Relaxed structures: Hf4CuZn

Films of Hf4CuZn with (101) faces were cut to different thicknesses. Each has the bulk's composition, and bare surfaces. The in-plane lattice was held at the bulk's, and all atoms relaxed.

Hf4CuZn (P4/mcc), relaxed in PBEsol:
{"group": "P4/mcc", "cell": {"a": 6.736, "c": 4.847}, "sites": [["Cu", "2a", 0, 0, 0.25], ["Hf", "8m", 0.1502, 0.3425, 0], ["Zn", "2c", 0.5, 0.5, 0.25]]}

The (101) surface of Hf4CuZn (P4/mcc), 3.9 Å film, relaxed in r2SCAN:
12
Lattice="6.7993 0 0 0 8.3688 0 0 0 15.7523" pbc="T T F"
Zn 3.409 2.187 6.632
Hf 5.873 3.769 6.731
Hf 2.58 7.853 6.736
Cu 0.018 6.412 6.838
Hf 5.651 0.556 7.404
Hf 2.255 4.742 7.366
Hf 1.149 2.103 8.348
Hf 4.544 6.286 8.387
Cu 6.782 4.616 8.914
Hf 4.219 3.175 9.016
Hf 0.926 7.259 9.022
Zn 3.391 0.472 9.12

The (101) surface of Hf4CuZn (P4/mcc), 3.9 Å film, relaxed in PBEsol:
12
Lattice="6.7356 0 0 0 8.2983 0 0 0 15.7523" pbc="T T F"
Zn 3.356 2.186 6.635
Hf 5.848 3.704 6.712
Cu 0.015 6.346 6.835
Hf 2.508 7.783 6.76
Hf 5.608 0.541 7.394
Hf 2.229 4.709 7.394
Hf 1.127 2.096 8.358
Hf 4.507 6.226 8.358
Cu 6.721 4.589 8.917
Hf 4.228 3.152 8.992
Hf 0.887 7.231 9.04
Zn 3.38 0.451 9.117

The (101) surface of Hf4CuZn (P4/mcc), 5.9 Å film, relaxed in r2SCAN:
18
Lattice="6.7993 0 0 0 8.3688 0 0 0 17.7193" pbc="T T F"
Zn 3.432 2.129 6.717
Hf 5.783 3.827 6.715
Hf 2.34 7.876 6.666
Cu 0.037 6.365 6.854
Hf 5.772 0.481 7.286
Hf 2.308 4.714 7.315
Hf 1.011 2.167 8.497
Hf 4.385 6.318 8.511
Zn 3.444 0.616 8.86
Cu 0.026 4.8 8.86
Hf 4.385 3.283 9.209
Hf 1.011 7.434 9.222
Hf 5.772 0.751 10.433
Hf 2.308 4.887 10.404
Cu 0.037 3.236 10.866
Hf 5.783 5.774 11.004
Zn 3.432 7.472 11.002
Hf 2.34 1.724 11.054

The (101) surface of Hf4CuZn (P4/mcc), 5.9 Å film, relaxed in PBEsol:
18
Lattice="6.7356 0 0 0 8.2983 0 0 0 17.7193" pbc="T T F"
Zn 3.383 2.105 6.731
Hf 5.714 3.757 6.73
Hf 2.309 7.786 6.691
Cu 0.027 6.29 6.864
Hf 5.732 0.468 7.303
Hf 2.299 4.661 7.336
Hf 1.002 2.147 8.502
Hf 4.364 6.266 8.506
Zn 3.417 0.611 8.86
Cu 0.029 4.76 8.86
Hf 4.364 3.254 9.213
Hf 1.002 7.373 9.218
Hf 5.732 0.753 10.416
Hf 2.299 4.859 10.383
Cu 0.027 3.229 10.855
Hf 2.309 1.734 11.028
Hf 5.714 5.763 10.99
Zn 3.383 7.415 10.988

The (101) surface of Hf4CuZn (P4/mcc), 7.9 Å film, relaxed in r2SCAN:
24
Lattice="6.7993 0 0 0 8.3688 0 0 0 19.6864" pbc="T T F"
Zn 3.499 2.163 6.704
Hf 5.878 3.832 6.732
Hf 2.471 7.881 6.671
Cu 0.146 6.365 6.815
Hf 5.796 0.485 7.275
Hf 2.327 4.718 7.365
Hf 1.063 2.164 8.488
Hf 4.506 6.345 8.477
Zn 3.449 0.648 8.856
Cu 0.04 4.81 8.864
Hf 4.441 3.283 9.21
Hf 1.026 7.42 9.213
Hf 5.773 0.753 10.474
Hf 2.359 4.89 10.477
Cu 6.759 3.364 10.822
Zn 3.35 7.526 10.83
Hf 2.293 1.829 11.209
Hf 5.736 6.009 11.199
Hf 4.472 3.456 12.322
Hf 1.003 7.688 12.411
Cu 6.654 1.808 12.871
Hf 4.329 0.292 13.015
Hf 0.921 4.342 12.954
Zn 3.301 6.01 12.983

The (101) surface of Hf4CuZn (P4/mcc), 7.9 Å film, relaxed in PBEsol:
24
Lattice="6.7356 0 0 0 8.2983 0 0 0 19.6864" pbc="T T F"
Zn 3.445 2.141 6.721
Hf 2.46 7.784 6.707
Hf 5.82 3.763 6.757
Cu 0.131 6.297 6.83
Hf 5.747 0.477 7.3
Hf 2.314 4.673 7.39
Hf 1.062 2.15 8.495
Hf 4.487 6.295 8.477
Zn 3.419 0.649 8.873
Cu 0.042 4.772 8.875
Hf 4.398 3.256 9.217
Hf 1.011 7.355 9.216
Hf 5.725 0.75 10.471
Hf 2.338 4.849 10.47
Cu 6.694 3.333 10.811
Zn 3.317 7.455 10.813
Hf 2.248 1.81 11.209
Hf 5.673 5.955 11.192
Hf 4.422 3.431 12.296
Hf 0.989 7.627 12.386
Cu 6.605 1.807 12.856
Hf 0.915 4.341 12.929
Hf 4.275 0.321 12.979
Zn 3.291 5.964 12.965
